Relaxed structures: Ge2SiC

Hydrostatic pressure was applied to Ge2SiC. The atoms and the lattice relaxed at each pressure.

Ge2SiC (R3m), unstable to distortion according to a learned potential, relaxed in PBE (GPAW):
{"group": "R3m", "cell": {"a": 3.492, "c": 18.477}, "sites": [["C", "3a", 0, 0, 0.752], ["Ge", "3a", 0, 0, 0.2432], ["Ge", "3a", 0, 0, 0.6415], ["Si", "3a", 0, 0, 0.1132]]}

Ge2SiC (R3m), unstable to distortion according to a learned potential, relaxed in PBEsol (VASP):
{"group": "R3m", "cell": {"a": 3.434, "c": 18.32}, "sites": [["C", "3a", 0, 0, 0.2479], ["Ge", "3a", 0, 0, 0.3578], ["Ge", "3a", 0, 0, 0.7574], ["Si", "3a", 0, 0, 0.8869]]}

Ge2SiC (R3m), unstable to distortion according to a learned potential, relaxed in LDA (CP2K):
{"group": "R3m", "cell": {"a": 3.411, "c": 18.01}, "sites": [["C", "3a", 0, 0, 0.7515], ["Ge", "3a", 0, 0, 0.244], ["Ge", "3a", 0, 0, 0.641], ["Si", "3a", 0, 0, 0.1135]]}

Ge2SiC (R3m), at 4 GPa, relaxed in PBE (GPAW) (doubtful):
{"group": "R3m", "cell": {"a": 3.401, "c": 18.546}, "sites": [["C", "3a", 0, 0, 0.7527], ["Ge", "3a", 0, 0, 0.2411], ["Ge", "3a", 0, 0, 0.6434], ["Si", "3a", 0, 0, 0.1128]]}

Ge2SiC (R3m), at 4 GPa, relaxed in LDA (CP2K):
{"group": "R3m", "cell": {"a": 3.366, "c": 17.898}, "sites": [["C", "3a", 0, 0, 0.7518], ["Ge", "3a", 0, 0, 0.2433], ["Ge", "3a", 0, 0, 0.6415], ["Si", "3a", 0, 0, 0.1134]]}

Ge2SiC (R3m), at 8 GPa, relaxed in PBE (GPAW):
{"group": "R3m", "cell": {"a": 2.999, "c": 22.581}, "sites": [["C", "3a", 0, 0, 0.7538], ["Ge", "3a", 0, 0, 0.2225], ["Ge", "3a", 0, 0, 0.6614], ["Si", "3a", 0, 0, 0.1122]]}

Ge2SiC (R3m), at 8 GPa, relaxed in PBEsol (VASP):
{"group": "R3m", "cell": {"a": 2.971, "c": 22.294}, "sites": [["C", "3a", 0, 0, 0.2467], ["Ge", "3a", 0, 0, 0.3386], ["Ge", "3a", 0, 0, 0.7772], ["Si", "3a", 0, 0, 0.8875]]}

Ge2SiC (R3m), at 8 GPa, relaxed in LDA (CP2K):
{"group": "R3m", "cell": {"a": 2.92, "c": 22.87}, "sites": [["C", "3a", 0, 0, 0.2473], ["Ge", "3a", 0, 0, 0.3341], ["Ge", "3a", 0, 0, 0.7811], ["Si", "3a", 0, 0, 0.8875]]}

Ge2SiC (R3m), at 12 GPa, relaxed in PBE (GPAW):
{"group": "R3m", "cell": {"a": 2.97, "c": 22.302}, "sites": [["C", "3a", 0, 0, 0.7535], ["Ge", "3a", 0, 0, 0.223], ["Ge", "3a", 0, 0, 0.6609], ["Si", "3a", 0, 0, 0.1127]]}

Ge2SiC (R3m), at 12 GPa, relaxed in PBEsol (VASP):
{"group": "R3m", "cell": {"a": 2.944, "c": 22.053}, "sites": [["C", "3a", 0, 0, 0.2471], ["Ge", "3a", 0, 0, 0.339], ["Ge", "3a", 0, 0, 0.7769], ["Si", "3a", 0, 0, 0.8871]]}

Ge2SiC (R3m), at 12 GPa, relaxed in LDA (CP2K):
{"group": "R3m", "cell": {"a": 2.924, "c": 21.918}, "sites": [["C", "3a", 0, 0, 0.7532], ["Ge", "3a", 0, 0, 0.2226], ["Ge", "3a", 0, 0, 0.6614], ["Si", "3a", 0, 0, 0.1128]]}
